Relaxed structures: BaMnWSnO6

In BaMnWSnO6, every Sn atom was replaced by Si or Hf. Each began in the structure of BaMnWSnO6, and the atoms and the lattice relaxed within its symmetry.

BaMnWSnO6 (F-43m), spin-polarized, unstable to distortion according to a learned potential, relaxed in PBEsol (VASP):
{"group": "F-43m", "cell": {"a": 8.056}, "sites": [["Ba", "4c", 0.25, 0.25, 0.25], ["Mn", "4a", 0, 0, 0], ["O", "24f", 0, 0, 0.2598], ["Sn", "4d", 0.25, 0.25, 0.75], ["W", "4b", 0, 0, 0.5]]}
